Relaxed structures: Zr2S2SeTe

In a sheet of Zr2S2SeTe, every Zr atom was replaced by Ti, Sn or Hf. Each began in the structure of Zr2S2SeTe, and the atoms and the in-plane lattice relaxed within its symmetry.

A sheet of Zr2S2SeTe, relaxed in PBE (GPAW):
6
Lattice="6.5449 0 0 0 3.7728 0 0 0 16.3209" pbc="T T F"
S 5.469 0 6.532
S 2.164 1.886 6.558
Zr 3.299 0 7.888
Zr 6.519 1.886 7.883
Se 4.355 1.886 9.519
Te 1.102 0 9.826

A sheet of Ti2S2SeTe, relaxed in PBE (GPAW):
6
Lattice="6.1278 0 0 0 3.5025 0 0 0 16.1842" pbc="T T F"
S 5.113 0 6.474
S 2.021 1.751 6.534
Ti 3.106 0 7.796
Ti 6.086 1.751 7.787
Se 4.084 1.751 9.426
Te 1.038 0 9.708

A sheet of Sn2S2SeTe, relaxed in PBE (GPAW):
6
Lattice="6.6814 0 0 0 3.8185 0 0 0 16.2897" pbc="T T F"
S 5.551 0 6.447
S 2.236 1.909 6.479
Sn 3.351 0 7.925
Sn 6.654 1.909 7.88
Se 4.478 1.909 9.501
Te 1.116 0 9.783

A sheet of Hf2S2SeTe, relaxed in PBE (GPAW) (doubtful):
6
Lattice="6.509 0 0 0 3.7605 0 0 0 16.3145" pbc="T T F"
S 5.44 0 6.518
S 2.155 1.88 6.54
Hf 3.277 0 7.877
Hf 6.484 1.88 7.873
Se 4.332 1.88 9.487
Te 1.093 0 9.788

A sheet of Ti2S2SeTe, held on the lattice of Zr2S2SeTe, relaxed in PBE (GPAW):
6
Lattice="6.5449 0 0 0 3.7735 0 0 0 16.3209" pbc="T T F"
S 5.478 0 6.679
S 2.161 1.887 6.749
Ti 3.319 0 7.833
Ti 6.466 1.887 7.87
Se 4.366 1.887 9.397
Te 1.118 0 9.679
